Relaxed structures: Ba3SrMo4O16

Biaxial strain was applied to Ba3SrMo4O16 in the (010) plane. Positive strain is tensile. Indices refer to the conventional cell of the ordered crystal (P1). On the tetragonal axes of the simpler crystal in which Sr and Ba aren't told apart, (010) is of the type {103}. The atoms and the rest of the lattice relaxed, so that the only stress is the imposed one.

Ba3SrMo4O16 (P1), relaxed in r2SCAN:
24
Lattice="1.4284 -5.3744 -0.0001 -0.7812 -3.0828 6.7021 -10.8103 -0.0026 0.0104" pbc="T T T"
O -3.848 -0.224 0.311
Sr -1.286 -3.223 0.425
O -9.621 -4.04 0.912
Mo -5.194 -4.243 1.237
O -3.784 -3.164 1.207
O -6.636 -3.283 1.615
O -9.201 -0.841 1.687
O -1.218 -1.122 2.039
Mo -9.261 -5.339 2.067
O -4.917 -5.503 2.45
Ba -2.359 -6.391 2.942
O -1.242 -3.884 3.031
O -9.021 -4.591 3.653
Ba -7.779 -2.061 3.765
O -5.179 -2.976 4.22
Mo -0.993 -3.163 4.635
O -8.953 -7.485 4.658
O -0.98 -7.553 5.046
O -3.447 -5.173 5.162
O -6.282 -5.257 5.514
Mo -4.878 -4.175 5.486
O -0.722 -4.457 5.819
Ba -8.911 -5.245 6.284
O -6.244 -8.125 6.384

Ba3SrMo4O16 (P1), -0.75% biaxial strain in the (010) plane, relaxed in r2SCAN:
24
Lattice="1.4186 -5.337 -0.0025 -0.7717 -3.0572 6.7474 -10.7281 -0.0005 0.006" pbc="T T T"
O -3.816 -0.22 0.311
Sr -1.274 -3.198 0.424
O -9.553 -3.997 0.924
Mo -5.156 -4.214 1.231
O -3.749 -3.131 1.201
O -6.592 -3.252 1.621
O -9.116 -0.829 1.69
Mo -9.184 -5.294 2.078
O -1.207 -1.122 2.053
O -4.872 -5.465 2.451
Ba -2.339 -6.351 2.956
O -1.238 -3.86 3.062
O -8.942 -4.558 3.67
Ba -7.718 -2.039 3.785
O -5.147 -2.946 4.258
O -8.879 -7.424 4.681
Mo -0.988 -3.144 4.667
O -0.98 -7.494 5.084
O -3.407 -5.132 5.189
Mo -4.837 -4.139 5.527
O -6.233 -5.228 5.552
O -0.71 -4.428 5.859
Ba -8.841 -5.206 6.32
O -6.196 -8.066 6.42

Ba3SrMo4O16 (P1), -0.75% biaxial strain in the (010) plane, relaxed in PBEsol:
24
Lattice="1.4083 -5.2976 -0.0028 -0.7588 -3.0322 6.6925 -10.6483 0 -0.0052" pbc="T T T"
O -3.794 -0.209 0.317
Sr -1.263 -3.173 0.419
O -9.482 -3.967 0.888
Mo -5.117 -4.184 1.212
O -3.716 -3.091 1.184
O -6.56 -3.229 1.599
O -9.031 -0.831 1.672
O -1.204 -1.125 2.044
Mo -9.112 -5.254 2.053
O -4.828 -5.429 2.438
Ba -2.319 -6.302 2.928
O -1.219 -3.843 3.024
O -8.874 -4.506 3.641
Ba -7.657 -2.024 3.747
O -5.114 -2.914 4.206
O -8.802 -7.347 4.626
Mo -0.974 -3.117 4.627
O -0.984 -7.434 5.037
O -3.359 -5.088 5.139
O -6.185 -5.206 5.502
Mo -4.796 -4.105 5.477
O -0.687 -4.395 5.826
O -6.14 -8.02 6.349
Ba -8.768 -5.165 6.26

Ba3SrMo4O16 (P1), +0.75% biaxial strain in the (010) plane, relaxed in r2SCAN:
24
Lattice="1.4401 -5.4177 0.0041 -0.7891 -3.1133 6.6579 -10.8902 -0.0005 0.0147" pbc="T T T"
O -3.88 -0.227 0.311
Sr -1.295 -3.25 0.426
O -9.683 -4.084 0.902
Mo -5.231 -4.275 1.246
O -3.817 -3.2 1.213
O -6.678 -3.315 1.611
O -9.283 -0.851 1.685
O -1.228 -1.123 2.024
Mo -9.333 -5.386 2.056
O -4.959 -5.545 2.452
Ba -2.375 -6.437 2.93
O -1.245 -3.913 3.004
O -9.094 -4.629 3.638
Ba -7.837 -2.081 3.744
O -5.209 -3.009 4.183
O -9.023 -7.551 4.638
Mo -0.998 -3.186 4.606
O -0.979 -7.621 5.012
O -3.483 -5.217 5.135
Mo -4.917 -4.215 5.445
O -6.326 -5.29 5.476
O -0.734 -4.489 5.783
O -6.287 -8.192 6.35
Ba -8.977 -5.29 6.251

Ba3SrMo4O16 (P1), +0.75% biaxial strain in the (010) plane, relaxed in PBEsol:
24
Lattice="1.4296 -5.3777 0.0035 -0.7767 -3.0879 6.6029 -10.8092 0 0.0041" pbc="T T T"
O -3.857 -0.216 0.315
Sr -1.285 -3.225 0.422
O -9.61 -4.052 0.865
Mo -5.193 -4.244 1.23
O -3.783 -3.161 1.196
O -6.646 -3.29 1.589
O -9.196 -0.854 1.667
Mo -9.259 -5.347 2.03
O -1.225 -1.125 2.015
O -4.914 -5.508 2.442
Ba -2.355 -6.388 2.901
O -1.228 -3.895 2.968
O -9.024 -4.576 3.608
Ba -7.774 -2.065 3.707
O -5.176 -2.978 4.13
O -8.944 -7.473 4.583
Mo -0.984 -3.158 4.567
O -0.982 -7.558 4.966
O -3.435 -5.175 5.085
O -6.281 -5.268 5.425
Mo -4.877 -4.183 5.394
O -0.712 -4.455 5.751
Ba -8.904 -5.249 6.19
O -6.231 -8.145 6.281

Ba3SrMo4O16 (P1), +1.5% biaxial strain in the (010) plane, relaxed in r2SCAN:
24
Lattice="1.4508 -5.458 0.0084 -0.7971 -3.1424 6.6176 -10.9713 -0.0005 0.0179" pbc="T T T"
O -3.912 -0.231 0.31
Sr -1.307 -3.275 0.427
O -9.747 -4.128 0.893
O -3.853 -3.235 1.219
Mo -5.27 -4.306 1.255
O -6.722 -3.346 1.607
O -9.365 -0.864 1.682
Mo -9.405 -5.434 2.046
O -1.237 -1.124 2.011
O -5.002 -5.584 2.454
Ba -2.391 -6.483 2.919
O -1.25 -3.939 2.979
O -9.168 -4.667 3.624
Ba -7.896 -2.101 3.725
O -5.239 -3.042 4.148
O -9.097 -7.615 4.619
Mo -1.004 -3.208 4.58
O -0.979 -7.683 4.982
O -3.519 -5.26 5.111
O -6.371 -5.323 5.44
Mo -4.955 -4.255 5.407
O -0.746 -4.519 5.75
Ba -9.044 -5.335 6.22
O -6.332 -8.255 6.32

Ba3SrMo4O16 (P1), +1.5% biaxial strain in the (010) plane, relaxed in PBEsol:
24
Lattice="1.4403 -5.4177 0.0081 -0.7848 -3.1172 6.5616 -10.8896 0 0.0076" pbc="T T T"
O -3.889 -0.22 0.313
Sr -1.296 -3.25 0.423
O -9.672 -4.096 0.855
Mo -5.232 -4.274 1.24
O -3.818 -3.197 1.202
O -6.69 -3.32 1.586
O -9.277 -0.867 1.664
Mo -9.331 -5.394 2.019
O -1.235 -1.126 2.001
O -4.957 -5.547 2.446
Ba -2.371 -6.433 2.89
O -1.233 -3.922 2.944
O -9.097 -4.614 3.592
Ba -7.833 -2.085 3.688
O -5.205 -3.011 4.093
Mo -0.99 -3.179 4.541
O -9.017 -7.538 4.564
O -0.983 -7.619 4.935
O -3.47 -5.219 5.06
O -6.326 -5.3 5.389
Mo -4.915 -4.223 5.354
O -0.725 -4.484 5.719
Ba -8.971 -5.294 6.158
O -6.277 -8.209 6.251

Ba3SrMo4O16 (P1), +1.5% biaxial strain in the (010) plane, other dimensions held, relaxed in r2SCAN:
24
Lattice="1.4508 -5.458 -0.0002 -0.786 -3.1287 6.6958 -10.9715 -0.0005 0.0005" pbc="T T T"
O -3.904 -0.24 0.301
Sr -1.306 -3.273 0.424
O -9.745 -4.119 0.901
Mo -5.271 -4.304 1.242
O -3.85 -3.235 1.215
O -6.713 -3.336 1.613
O -9.365 -0.864 1.678
O -1.232 -1.116 2.035
Mo -9.398 -5.428 2.052
O -5 -5.581 2.443
Ba -2.388 -6.48 2.938
O -1.254 -3.928 3.024
O -9.15 -4.675 3.637
Ba -7.888 -2.091 3.757
O -5.232 -3.024 4.212
O -9.087 -7.616 4.647
Mo -0.998 -3.204 4.628
O -0.963 -7.67 5.034
O -3.516 -5.249 5.155
O -6.364 -5.306 5.494
Mo -4.946 -4.239 5.469
O -0.739 -4.515 5.8
Ba -9.037 -5.324 6.272
O -6.332 -8.229 6.38

Ba3SrMo4O16 (P1), +1.5% biaxial strain in the (010) plane, other dimensions held, relaxed in PBEsol:
24
Lattice="1.4403 -5.4177 0 -0.7796 -3.1056 6.6458 -10.8898 0 -0.0001" pbc="T T T"
O -3.879 -0.231 0.309
Sr -1.295 -3.248 0.421
O -9.672 -4.086 0.878
Mo -5.233 -4.273 1.233
O -3.816 -3.198 1.205
O -6.681 -3.309 1.6
O -9.28 -0.868 1.67
Mo -9.326 -5.388 2.038
O -1.232 -1.118 2.026
O -4.957 -5.546 2.439
Ba -2.371 -6.432 2.915
O -1.241 -3.911 2.992
O -9.08 -4.625 3.62
Ba -7.828 -2.076 3.73
O -5.203 -2.993 4.168
O -9.011 -7.541 4.608
Mo -0.989 -3.178 4.594
O -0.971 -7.607 4.993
O -3.474 -5.21 5.112
Mo -4.91 -4.208 5.426
O -6.324 -5.283 5.451
O -0.723 -4.483 5.773
Ba -8.97 -5.285 6.225
O -6.285 -8.183 6.322
